Relaxed structures: Hf2ZrTiS8

Sheets with different numbers of layers were taken from layered Hf2ZrTiS8, stacked as in the bulk. Each sheet stands free in vacuum, and its atoms and in-plane lattice relaxed.

Hf2ZrTiS8 (Pm), relaxed in HSE06+D3 (VASP):
{"group": "Pm", "cell": {"a": 8.586, "b": 3.576, "c": 8.619, "beta": 91.98}, "sites": [["Hf", "1a", 0.4997, 0, 0.5014], ["Hf", "1b", 0.2482, 0.5, 0.757], ["S", "1a", 0.0428, 0, 0.7229], ["S", "1a", 0.4544, 0, 0.7906], ["S", "1a", 0.5421, 0, 0.2116], ["S", "1a", 0.9601, 0, 0.2751], ["S", "1b", 0.1925, 0.5, 0.0404], ["S", "1b", 0.2935, 0.5, 0.4674], ["S", "1b", 0.7053, 0.5, 0.5354], ["S", "1b", 0.8092, 0.5, 0.9567], ["Ti", "1a", 0.0006, 0, 0.9991], ["Zr", "1b", 0.7514, 0.5, 0.2425]]}

Hf2ZrTiS8 (Pm), relaxed in rev-vdW-DF2 (VASP):
{"group": "Pm", "cell": {"a": 8.454, "b": 3.575, "c": 8.478, "beta": 93.83}, "sites": [["Hf", "1a", 0.4998, 0, 0.5011], ["Hf", "1b", 0.2478, 0.5, 0.7568], ["S", "1a", 0.0373, 0, 0.7163], ["S", "1a", 0.4601, 0, 0.7961], ["S", "1a", 0.5362, 0, 0.2058], ["S", "1a", 0.9656, 0, 0.2821], ["S", "1b", 0.1986, 0.5, 0.0459], ["S", "1b", 0.2879, 0.5, 0.4611], ["S", "1b", 0.711, 0.5, 0.5416], ["S", "1b", 0.8032, 0.5, 0.9514], ["Ti", "1a", 0.0006, 0, 0.9994], ["Zr", "1b", 0.7517, 0.5, 0.2424]]}

Hf2ZrTiS8 (Pm), relaxed in r2SCAN+D3(BJ) (VASP):
{"group": "Pm", "cell": {"a": 8.49, "b": 3.585, "c": 8.516, "beta": 93.66}, "sites": [["Hf", "1a", 0.4997, 0, 0.5014], ["Hf", "1b", 0.2481, 0.5, 0.7564], ["S", "1a", 0.0401, 0, 0.7184], ["S", "1a", 0.4574, 0, 0.7938], ["S", "1a", 0.5384, 0, 0.2086], ["S", "1a", 0.9635, 0, 0.2796], ["S", "1b", 0.1967, 0.5, 0.0431], ["S", "1b", 0.2905, 0.5, 0.4637], ["S", "1b", 0.7081, 0.5, 0.5395], ["S", "1b", 0.8052, 0.5, 0.9536], ["Ti", "1a", 0.0008, 0, 0.999], ["Zr", "1b", 0.7516, 0.5, 0.2428]]}

A sheet of Hf2ZrTiS8 (Pm), 1 layer, relaxed in HSE06+D3 (VASP):
12
Lattice="12.3945 0 0 0 3.5811 0 0 0 15.9737" pbc="T T F"
S 8.288 0 6.512
S 5.147 1.791 6.541
S 1.958 0 6.579
S 11.46 1.791 6.588
Hf 9.35 1.791 7.947
Hf 6.208 0 7.973
Ti 12.383 0 7.985
Zr 3.042 1.791 8.024
S 10.406 0 9.381
S 0.908 1.791 9.385
S 7.27 1.791 9.41
S 4.145 0 9.458

A sheet of Hf2ZrTiS8 (Pm), 1 layer, relaxed in rev-vdW-DF2 (VASP):
12
Lattice="12.3747 0 0 0 3.5821 0 0 0 15.9737" pbc="T T F"
S 8.275 0 6.499
S 5.14 1.791 6.524
S 1.96 0 6.558
S 11.438 1.791 6.573
Hf 6.196 0 7.973
Ti 12.365 0 7.983
Zr 3.036 1.791 8.021
Hf 9.335 1.791 7.952
S 10.385 0 9.401
S 0.91 1.791 9.399
S 7.256 1.791 9.427
S 4.138 0 9.472

A sheet of Hf2ZrTiS8 (Pm), 1 layer, relaxed in r2SCAN+D3(BJ) (VASP):
12
Lattice="12.422 0 0 0 3.5941 0 0 0 15.9737" pbc="T T F"
S 8.308 0 6.518
S 5.166 1.797 6.54
S 1.965 0 6.572
S 11.475 1.797 6.588
Hf 6.223 0 7.972
Ti 12.41 0 7.985
Zr 3.051 1.797 8.019
Hf 9.368 1.797 7.953
S 10.421 0 9.385
S 0.916 1.797 9.387
S 7.283 1.797 9.409
S 4.157 0 9.455

A sheet of Hf2ZrTiS8 (Pm), 2 layers, relaxed in HSE06+D3 (VASP):
24
Lattice="12.3854 0 0 0 3.5781 0 0 0 21.7561" pbc="T T F"
S 8.284 0 6.406
S 5.14 1.789 6.43
S 1.949 0 6.477
S 11.452 1.789 6.491
Hf 9.342 1.789 7.845
Hf 6.202 0 7.862
Ti 12.372 0 7.894
Zr 3.039 1.789 7.917
S 4.144 0 9.348
S 10.393 0 9.282
S 0.909 1.789 9.285
S 7.26 1.789 9.3
S 2.069 0 12.405
S 11.325 1.789 12.435
S 8.137 0 12.459
S 5.239 1.789 12.469
Hf 3.135 1.789 13.836
Ti 6.168 0 13.858
Hf 12.38 0 13.869
Zr 9.217 1.789 13.907
S 4.195 0 15.265
S 10.314 0 15.347
S 1.06 1.789 15.304
S 7.082 1.789 15.263

A sheet of Hf2ZrTiS8 (Pm), 2 layers, relaxed in rev-vdW-DF2 (VASP):
24
Lattice="12.3676 0 0 0 3.58 0 0 0 21.7561" pbc="T T F"
S 8.277 0 6.488
S 5.133 1.79 6.501
S 1.946 0 6.553
S 11.434 1.79 6.58
Hf 6.19 0 7.95
Hf 9.329 1.79 7.946
Ti 12.353 0 8.003
Zr 3.032 1.79 8.003
S 10.368 0 9.408
S 0.918 1.79 9.408
S 7.242 1.79 9.412
S 4.139 0 9.456
S 2.061 0 12.296
S 8.139 0 12.334
S 5.223 1.79 12.343
S 11.313 1.79 12.326
Ti 6.164 0 13.742
Hf 3.131 1.79 13.747
Hf 12.362 0 13.783
Zr 9.202 1.79 13.812
S 4.19 0 15.184
S 1.059 1.79 15.233
S 7.071 1.79 15.173
S 10.296 0 15.271

A sheet of Hf2ZrTiS8 (Pm), 2 layers, relaxed in r2SCAN+D3(BJ) (VASP):
24
Lattice="12.4109 0 0 0 3.5906 0 0 0 21.7561" pbc="T T F"
S 1.954 0 6.545
S 8.306 0 6.485
S 5.158 1.795 6.498
S 11.466 1.795 6.57
Hf 6.214 0 7.93
Hf 9.359 1.795 7.925
Ti 12.394 0 7.977
Zr 3.046 1.795 7.982
S 4.157 0 9.416
S 10.403 0 9.365
S 0.921 1.795 9.367
S 7.268 1.795 9.37
S 2.072 0 12.338
S 8.162 0 12.375
S 5.238 1.795 12.388
S 11.358 1.795 12.364
Ti 6.181 0 13.774
Hf 12.407 0 13.801
Hf 3.139 1.795 13.768
Zr 9.238 1.795 13.83
S 4.198 0 15.191
S 1.061 1.795 15.234
S 7.101 1.795 15.187
S 10.337 0 15.273
